Relaxed structures: Sn3N4

In Sn3N4, one N atom in 16 (site 4 of 4) was replaced by C, O or S. All runs used one cell of 28 atoms, in which the atoms and the lattice relaxed.

Sn3N4 (P31c), relaxed in r2SCAN (VASP):
{"group": "P31c", "cell": {"a": 9.116, "c": 6.59}, "sites": [["N", "2a", 0, 0, 0.0074], ["N", "2b", "1/3", "2/3", 0.8691], ["N", "6c", 0.0114, 0.6842, 0.7626], ["N", "6c", 0.0421, 0.382, 0.5346], ["Sn", "6c", 0.0822, 0.8292, 0.5053], ["Sn", "6c", 0.0843, 0.5064, 0.8066]]}

C substituting for N (site 4 of 4) in Sn3N4 (P31c), 1 in 16, spin-polarized, relaxed in r2SCAN (VASP):
{"group": "P3", "cell": {"a": 9.151, "c": 6.582}, "sites": [["C", "1c", "2/3", "1/3", 0.3643], ["N", "1a", 0, 0, 0.0011], ["N", "1a", 0, 0, 0.5031], ["N", "1b", "1/3", "2/3", 0.8741], ["N", "3d", 0.0033, 0.6786, 0.7601], ["N", "3d", 0.0049, 0.6807, 0.2556], ["N", "3d", 0.048, 0.3856, 0.5382], ["N", "3d", 0.3808, 0.0408, 0.0366], ["Sn", "3d", 0.0817, 0.829, 0.5065], ["Sn", "3d", 0.0848, 0.5085, 0.8097], ["Sn", "3d", 0.2528, 0.1703, 0.0065], ["Sn", "3d", 0.5036, 0.0739, 0.3084]]}

O substituting for N (site 4 of 4) in Sn3N4 (P31c), 1 in 16, relaxed in r2SCAN (VASP):
{"group": "P3", "cell": {"a": 9.132, "c": 6.663}, "sites": [["N", "1b", "1/3", "2/3", 0.4837], ["N", "1b", "1/3", "2/3", 0.9813], ["N", "1c", "2/3", "1/3", 0.1333], ["N", "3d", 0.0059, 0.3531, 0.2346], ["N", "3d", 0.0261, 0.3343, 0.7298], ["N", "3d", 0.2867, 0.2797, 0.9706], ["N", "3d", 0.3731, 0.327, 0.4658], ["O", "1a", 0, 0, 0.6498], ["Sn", "3d", 0.0821, 0.4949, 0.4919], ["Sn", "3d", 0.1622, 0.4141, 0.9937], ["Sn", "3d", 0.2573, 0.1672, 0.6984], ["Sn", "3d", 0.4175, 0.2443, 0.1965]]}

S substituting for N (site 4 of 4) in Sn3N4 (P31c), 1 in 16, relaxed in r2SCAN (VASP):
{"group": "P3", "cell": {"a": 9.219, "c": 6.657}, "sites": [["N", "1a", 0, 0, 0.0105], ["N", "1a", 0, 0, 0.5124], ["N", "1b", "1/3", "2/3", 0.8748], ["N", "3d", 0.0074, 0.6823, 0.762], ["N", "3d", 0.0591, 0.392, 0.5307], ["N", "3d", 0.32, 0.3171, 0.2568], ["N", "3d", 0.3875, 0.0463, 0.0261], ["S", "1c", "2/3", "1/3", 0.4521], ["Sn", "3d", 0.0771, 0.8272, 0.5078], ["Sn", "3d", 0.0862, 0.5104, 0.8022], ["Sn", "3d", 0.2522, 0.1691, 0.0037], ["Sn", "3d", 0.4911, 0.0508, 0.2967]]}

S substituting for N (site 4 of 4) in Sn3N4 (P31c), 1 in 16, relaxed in PBEsol (VASP):
{"group": "P3", "cell": {"a": 9.202, "c": 6.65}, "sites": [["N", "1b", "1/3", "2/3", 0.4853], ["N", "1b", "1/3", "2/3", 0.9862], ["N", "1c", "2/3", "1/3", 0.1225], ["N", "3d", 0.0065, 0.349, 0.2383], ["N", "3d", 0.0156, 0.3451, 0.7438], ["N", "3d", 0.2862, 0.2794, 0.9746], ["N", "3d", 0.3911, 0.3344, 0.4697], ["S", "1a", 0, 0, 0.5425], ["Sn", "3d", 0.0835, 0.4929, 0.4933], ["Sn", "3d", 0.1633, 0.4146, 0.997], ["Sn", "3d", 0.2804, 0.1758, 0.7035], ["Sn", "3d", 0.4202, 0.2444, 0.1983]]}
